Relaxed structures: In4Ga19GeAs24

A second Ge atom was put on Ga sites at different distances from the first, in Ge-doped InGa5As6. All runs used one cell of 48 atoms, in which the atoms and the lattice relaxed.

In4Ga19GeAs24 (P3m1), spin-polarized, relaxed in r2SCAN:
{"group": "P3m1", "cell": {"a": 8.126, "c": 20.035}, "sites": [["As", "1a", 0, 0, 0.297], ["As", "1a", 0, 0, 0.6232], ["As", "1a", 0, 0, 0.9488], ["As", "1b", "1/3", "2/3", 0.1325], ["As", "1b", "1/3", "2/3", 0.4606], ["As", "1b", "1/3", "2/3", 0.7862], ["As", "3d", 0.0003, 0.5002, 0.9486], ["As", "3d", 0.0011, 0.5005, 0.2972], ["As", "3d", 0.3328, 0.1664, 0.4597], ["As", "3d", 0.3334, 0.1667, 0.7863], ["As", "3d", 0.3391, 0.1695, 0.1329], ["As", "3d", 0.5002, 0.0003, 0.6229], ["Ga", "1a", 0, 0, 0.5002], ["Ga", "1a", 0, 0, 0.8257], ["Ga", "1b", "1/3", "2/3", 0.3381], ["Ga", "1b", "1/3", "2/3", 0.6627], ["Ga", "3d", 0.0001, 0.5, 0.8258], ["Ga", "3d", 0.0035, 0.5018, 0.1749], ["Ga", "3d", 0.3334, 0.1667, 0.6629], ["Ga", "3d", 0.3355, 0.1677, 0.3368], ["Ga", "3d", 0.5002, 0.0004, 0.4999], ["Ge", "1a", 0, 0, 0.1725], ["In", "1b", "1/3", "2/3", 0.0004], ["In", "3d", 0.3335, 0.1668, 0.0001]]}

In4Ga19GeAs24 (P3m1), spin-polarized, relaxed in PBEsol:
{"group": "P3m1", "cell": {"a": 8.112, "c": 19.975}, "sites": [["As", "1a", 0, 0, 0.297], ["As", "1a", 0, 0, 0.6233], ["As", "1a", 0, 0, 0.9488], ["As", "1b", "1/3", "2/3", 0.1322], ["As", "1b", "1/3", "2/3", 0.4609], ["As", "1b", "1/3", "2/3", 0.7862], ["As", "3d", 0.0002, 0.5001, 0.9488], ["As", "3d", 0.0013, 0.5006, 0.2973], ["As", "3d", 0.3327, 0.1663, 0.4598], ["As", "3d", 0.3334, 0.1667, 0.7864], ["As", "3d", 0.3391, 0.1696, 0.1329], ["As", "3d", 0.5002, 0.0004, 0.623], ["Ga", "1a", 0, 0, 0.5002], ["Ga", "1a", 0, 0, 0.8256], ["Ga", "1b", "1/3", "2/3", 0.3382], ["Ga", "1b", "1/3", "2/3", 0.6625], ["Ga", "3d", 0.0001, 0.5, 0.8257], ["Ga", "3d", 0.0039, 0.502, 0.1749], ["Ga", "3d", 0.3335, 0.1667, 0.6628], ["Ga", "3d", 0.3354, 0.1677, 0.3366], ["Ga", "3d", 0.5003, 0.0005, 0.4998], ["Ge", "1a", 0, 0, 0.1723], ["In", "1b", "1/3", "2/3", 0.0003], ["In", "3d", 0.3333, 0.1667, 0.0002]]}

In2Ga9GeAs12 (Cm), close pair, relaxed in r2SCAN:
{"group": "Cm", "cell": {"a": 14.127, "b": 8.135, "c": 19.984, "beta": 90.02}, "sites": [["As", "2a", 0.1654, 0.5, 0.1353], ["As", "2a", 0.1662, 0, 0.1327], ["As", "2a", 0.1664, 0, 0.7864], ["As", "2a", 0.1666, 0.5, 0.7866], ["As", "2a", 0.1668, 0.5, 0.4585], ["As", "2a", 0.1671, 0, 0.461], ["As", "2a", 0.3317, 0, 0.2966], ["As", "2a", 0.3321, 0.5, 0.9496], ["As", "2a", 0.3326, 0, 0.9488], ["As", "2a", 0.3327, 0.5, 0.6228], ["As", "2a", 0.333, 0, 0.6237], ["As", "2a", 0.3417, 0.5, 0.2957], ["As", "4b", 0.0809, 0.2452, 0.2966], ["As", "4b", 0.083, 0.2507, 0.623], ["As", "4b", 0.0832, 0.2507, 0.9491], ["As", "4b", 0.4164, 0.2497, 0.4599], ["As", "4b", 0.4166, 0.2504, 0.7866], ["As", "4b", 0.4186, 0.2442, 0.1331], ["Ga", "2a", 0.1662, 0, 0.6629], ["Ga", "2a", 0.1665, 0.5, 0.6632], ["Ga", "2a", 0.1667, 0, 0.3387], ["Ga", "2a", 0.3313, 0, 0.1739], ["Ga", "2a", 0.333, 0.5, 0.8264], ["Ga", "2a", 0.3331, 0, 0.8257], ["Ga", "2a", 0.3335, 0.5, 0.4994], ["Ga", "2a", 0.3335, 0, 0.5007], ["Ga", "4b", 0.0829, 0.2498, 0.4995], ["Ga", "4b", 0.0832, 0.2501, 0.8261], ["Ga", "4b", 0.0835, 0.2481, 0.174], ["Ga", "4b", 0.4164, 0.2503, 0.663], ["Ga", "4b", 0.4169, 0.2454, 0.3372], ["Ge", "2a", 0.1689, 0.5, 0.3325], ["Ge", "2a", 0.3369, 0.5, 0.1722], ["In", "2a", 0.1659, 0.5, 0.0021], ["In", "2a", 0.1662, 0, 0.0003], ["In", "4b", 0.4165, 0.2498, 0]]}

In2Ga9GeAs12 (Cm), close pair, relaxed in PBEsol:
{"group": "Cm", "cell": {"a": 14.111, "b": 8.115, "c": 19.93, "beta": 90.01}, "sites": [["As", "2a", 0.1651, 0.5, 0.1353], ["As", "2a", 0.1662, 0, 0.1324], ["As", "2a", 0.1664, 0, 0.7863], ["As", "2a", 0.1667, 0.5, 0.7868], ["As", "2a", 0.1668, 0.5, 0.458], ["As", "2a", 0.1672, 0, 0.4616], ["As", "2a", 0.3314, 0, 0.2966], ["As", "2a", 0.3319, 0.5, 0.9497], ["As", "2a", 0.3325, 0.5, 0.6229], ["As", "2a", 0.3327, 0, 0.9488], ["As", "2a", 0.333, 0, 0.624], ["As", "2a", 0.3419, 0.5, 0.2959], ["As", "4b", 0.0809, 0.245, 0.2968], ["As", "4b", 0.083, 0.2508, 0.9492], ["As", "4b", 0.083, 0.251, 0.6231], ["As", "4b", 0.4165, 0.2497, 0.4603], ["As", "4b", 0.4167, 0.2506, 0.7865], ["As", "4b", 0.4188, 0.2443, 0.1331], ["Ga", "2a", 0.1661, 0, 0.6625], ["Ga", "2a", 0.1666, 0.5, 0.6632], ["Ga", "2a", 0.1671, 0, 0.3391], ["Ga", "2a", 0.3309, 0, 0.1738], ["Ga", "2a", 0.333, 0.5, 0.8263], ["Ga", "2a", 0.3332, 0, 0.8255], ["Ga", "2a", 0.3333, 0.5, 0.4993], ["Ga", "2a", 0.3336, 0, 0.501], ["Ga", "4b", 0.0829, 0.25, 0.4995], ["Ga", "4b", 0.0831, 0.2501, 0.8259], ["Ga", "4b", 0.0837, 0.2476, 0.174], ["Ga", "4b", 0.4165, 0.2505, 0.6627], ["Ga", "4b", 0.4169, 0.2444, 0.3375], ["Ge", "2a", 0.1693, 0.5, 0.332], ["Ge", "2a", 0.3362, 0.5, 0.1719], ["In", "2a", 0.1659, 0.5, 0.0021], ["In", "2a", 0.1662, 0, 0], ["In", "4b", 0.4165, 0.25, 0.0001]]}

In2Ga9GeAs12 (P3m1), middle pair, spin-polarized, relaxed in r2SCAN:
{"group": "P3m1", "cell": {"a": 8.145, "c": 20.003}, "sites": [["As", "1b", "1/3", "2/3", 0.2957], ["As", "1b", "1/3", "2/3", 0.624], ["As", "1b", "1/3", "2/3", 0.9492], ["As", "1c", "2/3", "1/3", 0.1337], ["As", "1c", "2/3", "1/3", 0.4603], ["As", "1c", "2/3", "1/3", 0.7864], ["As", "3d", 0.1636, 0.3273, 0.1332], ["As", "3d", 0.1665, 0.333, 0.7865], ["As", "3d", 0.1674, 0.3348, 0.4601], ["As", "3d", 0.326, 0.163, 0.2963], ["As", "3d", 0.3335, 0.1667, 0.6231], ["As", "3d", 0.3341, 0.1671, 0.949], ["Ga", "1b", "1/3", "2/3", 0.5013], ["Ga", "1b", "1/3", "2/3", 0.8259], ["Ga", "1c", "2/3", "1/3", 0.6631], ["Ga", "3d", 0.1665, 0.333, 0.663], ["Ga", "3d", 0.1674, 0.3349, 0.3373], ["Ga", "3d", 0.3313, 0.1657, 0.4999], ["Ga", "3d", 0.3335, 0.1667, 0.826], ["Ga", "3d", 0.3346, 0.1673, 0.1738], ["Ge", "1b", "1/3", "2/3", 0.1707], ["Ge", "1c", "2/3", "1/3", 0.3353], ["In", "1c", "2/3", "1/3", 0.0011], ["In", "3d", 0.1664, 0.3328, 0.0002]]}

In2Ga9GeAs12 (P3m1), middle pair, spin-polarized, relaxed in PBEsol:
{"group": "P3m1", "cell": {"a": 8.129, "c": 19.94}, "sites": [["As", "1b", "1/3", "2/3", 0.2953], ["As", "1b", "1/3", "2/3", 0.6244], ["As", "1b", "1/3", "2/3", 0.9492], ["As", "1c", "2/3", "1/3", 0.1335], ["As", "1c", "2/3", "1/3", 0.4602], ["As", "1c", "2/3", "1/3", 0.7865], ["As", "3d", 0.1636, 0.3271, 0.1333], ["As", "3d", 0.1664, 0.3329, 0.7866], ["As", "3d", 0.1676, 0.3351, 0.4602], ["As", "3d", 0.3262, 0.1631, 0.2964], ["As", "3d", 0.3336, 0.1668, 0.6232], ["As", "3d", 0.3339, 0.167, 0.9491], ["Ga", "1b", "1/3", "2/3", 0.5015], ["Ga", "1b", "1/3", "2/3", 0.8256], ["Ga", "1c", "2/3", "1/3", 0.6631], ["Ga", "3d", 0.1664, 0.3328, 0.6629], ["Ga", "3d", 0.1678, 0.3356, 0.3372], ["Ga", "3d", 0.3314, 0.1657, 0.4997], ["Ga", "3d", 0.3334, 0.1667, 0.8259], ["Ga", "3d", 0.3352, 0.1676, 0.1738], ["Ge", "1b", "1/3", "2/3", 0.1703], ["Ge", "1c", "2/3", "1/3", 0.3352], ["In", "1c", "2/3", "1/3", 0.001], ["In", "3d", 0.1665, 0.333, 0.0003]]}

In2Ga9GeAs12 (P3m1), far pair, relaxed in r2SCAN:
{"group": "P3m1", "cell": {"a": 8.131, "c": 20.076}, "sites": [["As", "1a", 0, 0, 0.2983], ["As", "1a", 0, 0, 0.6236], ["As", "1a", 0, 0, 0.9492], ["As", "1b", "1/3", "2/3", 0.1325], ["As", "1b", "1/3", "2/3", 0.4596], ["As", "1b", "1/3", "2/3", 0.7868], ["As", "3d", 0.0005, 0.5003, 0.9485], ["As", "3d", 0.0008, 0.5004, 0.6234], ["As", "3d", 0.0008, 0.5004, 0.2965], ["As", "3d", 0.333, 0.1665, 0.7863], ["As", "3d", 0.3398, 0.1699, 0.1324], ["As", "3d", 0.3399, 0.1699, 0.4593], ["Ga", "1a", 0, 0, 0.8268], ["Ga", "1b", "1/3", "2/3", 0.3367], ["Ga", "1b", "1/3", "2/3", 0.6642], ["Ga", "3d", 0.0021, 0.501, 0.1738], ["Ga", "3d", 0.0027, 0.5013, 0.5011], ["Ga", "3d", 0.3348, 0.1674, 0.6633], ["Ga", "3d", 0.336, 0.168, 0.3361], ["Ga", "3d", 0.5, 0, 0.8264], ["Ge", "1a", 0, 0, 0.1728], ["Ge", "1a", 0, 0, 0.4989], ["In", "1b", "1/3", "2/3", 0.0006], ["In", "3d", 0.3345, 0.1672, 0.0003]]}

In2Ga9GeAs12 (P3m1), far pair, relaxed in PBEsol:
{"group": "P3m1", "cell": {"a": 8.126, "c": 19.971}, "sites": [["As", "1a", 0, 0, 0.2979], ["As", "1a", 0, 0, 0.6235], ["As", "1a", 0, 0, 0.9493], ["As", "1b", "1/3", "2/3", 0.1319], ["As", "1b", "1/3", "2/3", 0.4602], ["As", "1b", "1/3", "2/3", 0.7872], ["As", "3d", 0, 0.5, 0.9484], ["As", "3d", 0.0007, 0.5004, 0.6243], ["As", "3d", 0.0013, 0.5006, 0.2967], ["As", "3d", 0.3327, 0.1664, 0.7866], ["As", "3d", 0.3395, 0.1697, 0.1326], ["As", "3d", 0.3398, 0.1699, 0.4594], ["Ga", "1a", 0, 0, 0.8263], ["Ga", "1b", "1/3", "2/3", 0.3372], ["Ga", "1b", "1/3", "2/3", 0.6643], ["Ga", "3d", 0.0031, 0.5015, 0.5016], ["Ga", "3d", 0.0031, 0.5015, 0.1738], ["Ga", "3d", 0.3348, 0.1674, 0.6632], ["Ga", "3d", 0.3361, 0.168, 0.3357], ["Ga", "3d", 0.5002, 0.0004, 0.8255], ["Ge", "1a", 0, 0, 0.1723], ["Ge", "1a", 0, 0, 0.4986], ["In", "1b", "1/3", "2/3", 0.9999], ["In", "3d", 0.3342, 0.1671, 0.0001]]}
